Relaxed structures: ZrS2

Films of ZrS2 with (100) faces were cut to different thicknesses. Each has the bulk's composition, and bare surfaces. The in-plane lattice was held at the bulk's, and all atoms relaxed.

The (100) surface of ZrS2 (Pca21), 6.4 Å film, relaxed in r2SCAN (VASP):
12
Lattice="6.1029 0 0 0 6.1774 0 0 0 18.601" pbc="T T F"
S 0.704 5.472 6.639
Zr 1.749 1.461 6.924
S 3.484 3.126 7.59
S 3.563 0.087 7.818
S 0.383 2.367 8.592
Zr 1.869 4.709 8.836
Zr 4.234 1.621 9.765
S 5.72 5.455 10.009
S 2.54 3.176 10.783
S 2.618 0.037 11.011
Zr 4.354 4.55 11.677
S 5.399 2.383 11.962

The (100) surface of ZrS2 (Pca21), 6.4 Å film, relaxed in PBEsol (GPAW):
12
Lattice="6.0059 0 0 0 6.0772 0 0 0 18.601" pbc="T T F"
S 0.677 5.375 6.687
Zr 1.737 1.455 6.932
S 3.477 3.078 7.623
S 3.555 0.076 7.792
S 0.404 2.317 8.628
Zr 1.859 4.643 8.85
Zr 4.147 1.604 9.752
S 5.602 5.355 9.973
S 2.451 3.114 10.809
S 2.529 0.039 10.978
Zr 4.269 4.494 11.669
S 5.329 2.336 11.914

The (100) surface of ZrS2 (Pca21), 9.6 Å film, relaxed in r2SCAN (VASP):
18
Lattice="6.1029 0 0 0 6.1774 0 0 0 21.7887" pbc="T T F"
S 0.68 5.476 6.615
Zr 1.818 1.439 6.885
S 3.47 3.143 7.619
S 3.519 0.033 7.874
S 0.395 2.36 8.501
Zr 1.688 4.698 8.838
Zr 4.288 1.656 9.704
S 5.607 5.384 10.032
S 2.583 0.101 10.913
S 2.583 3.189 10.875
S 5.607 2.295 11.756
Zr 4.288 4.745 12.085
Zr 1.688 1.61 12.951
S 0.395 5.449 13.288
S 3.519 3.121 13.915
S 3.47 0.054 14.169
Zr 1.818 4.528 14.904
S 0.68 2.387 15.174

The (100) surface of ZrS2 (Pca21), 9.6 Å film, relaxed in PBEsol (GPAW):
18
Lattice="6.0059 0 0 0 6.0772 0 0 0 21.7887" pbc="T T F"
S 0.647 5.384 6.666
Zr 1.801 1.432 6.913
S 3.453 3.103 7.663
S 3.507 0.02 7.877
S 0.407 2.299 8.563
Zr 1.671 4.633 8.855
Zr 4.194 1.636 9.723
S 5.497 5.289 10.03
S 2.489 0.099 10.887
S 2.489 3.138 10.902
S 5.497 2.25 11.759
Zr 4.194 4.675 12.065
Zr 1.671 1.595 12.933
S 0.407 5.338 13.226
S 3.507 3.059 13.912
S 3.453 0.064 14.126
Zr 1.801 4.471 14.876
S 0.647 2.345 15.122

The (100) surface of ZrS2 (Pca21), 12.8 Å film, relaxed in r2SCAN (VASP):
24
Lattice="6.1029 0 0 0 6.1774 0 0 0 24.9764" pbc="T T F"
S 0.681 5.47 6.614
Zr 1.8 1.436 6.871
S 3.471 3.136 7.601
S 3.525 0.03 7.833
S 0.405 2.36 8.508
Zr 1.724 4.695 8.84
Zr 4.259 1.65 9.67
S 5.628 5.395 10.003
S 2.647 0.057 10.915
S 2.607 3.201 10.897
S 5.577 2.305 11.712
Zr 4.445 4.709 12.089
Zr 1.657 1.621 12.888
S 0.526 5.393 13.264
S 3.496 0.112 14.08
S 3.456 3.145 14.062
S 0.475 2.307 14.973
Zr 1.844 4.739 15.306
Zr 4.379 1.606 16.137
S 5.698 5.449 16.469
S 2.578 3.119 17.143
S 2.632 0.047 17.376
Zr 4.303 4.524 18.105
S 5.422 2.382 18.362

The (100) surface of ZrS2 (Pca21), 12.8 Å film, relaxed in PBEsol (GPAW):
24
Lattice="6.0059 0 0 0 6.0772 0 0 0 24.9764" pbc="T T F"
S 0.655 5.379 6.681
Zr 1.787 1.432 6.919
S 3.462 3.096 7.657
S 3.517 0.019 7.854
S 0.424 2.3 8.592
Zr 1.711 4.632 8.871
Zr 4.173 1.628 9.709
S 5.523 5.299 10.013
S 2.558 0.051 10.918
S 2.525 3.155 10.932
S 5.476 2.25 11.736
Zr 4.357 4.645 12.083
Zr 1.649 1.607 12.893
S 0.53 5.288 13.241
S 3.481 0.116 14.044
S 3.448 3.09 14.058
S 0.483 2.261 14.963
Zr 1.833 4.666 15.268
Zr 4.295 1.594 16.106
S 5.582 5.339 16.385
S 2.489 3.058 17.123
S 2.544 0.057 17.319
Zr 4.219 4.47 18.057
S 5.351 2.341 18.295
